Relaxed structures: Sr2CaTi2O7

In Sr2CaTi2O7, every Ti atom was replaced by Zr or Hf. Each began in the structure of Sr2CaTi2O7, and the atoms and the lattice relaxed within its symmetry.

Sr2CaHf2O7 (I4mm), held on the lattice of Sr2CaTi2O7, relaxed in PBE (VASP):
{"group": "I4mm", "cell": {"a": 3.921, "c": 20.154}, "sites": [["Ca", "2a", 0, 0, 0.3136], ["Hf", "2a", 0, 0, 0.1023], ["Hf", "2a", 0, 0, 0.8984], ["O", "2a", 0, 0, 0.0003], ["O", "2a", 0, 0, 0.2046], ["O", "2a", 0, 0, 0.7986], ["O", "4b", 0, 0.5, 0.0978], ["O", "4b", 0, 0.5, 0.3995], ["Sr", "2a", 0, 0, 0.4999], ["Sr", "2a", 0, 0, 0.6878]]}
